Relaxed structures: Zn2Al3

In Zn2Al3, a fraction x of the Zn atoms was replaced by In. Every composition used one cell of 10 atoms with 4 of these sites, and the atoms and the lattice relaxed.

Zn2Al3 (P-1), relaxed in PBEsol (VASP):
{"group": "P-1", "cell": {"a": 2.769, "b": 4.899, "c": 6.21, "alpha": 75.52, "beta": 78.09, "gamma": 74.72}, "sites": [["Al", "1d", 0.5, 0, 0], ["Al", "2i", 0.1027, 0.2038, 0.5972], ["Zn", "2i", 0.2966, 0.5983, 0.8045]]}

In2Al3 (P-1), relaxed in PBEsol (VASP):
{"group": "P-1", "cell": {"a": 3.05, "b": 5.697, "c": 6.218, "alpha": 88.69, "beta": 76.44, "gamma": 77.0}, "sites": [["Al", "1d", 0.5, 0, 0], ["Al", "2i", 0.2428, 0.8579, 0.6369], ["In", "2i", 0.089, 0.5908, 0.2376]]}
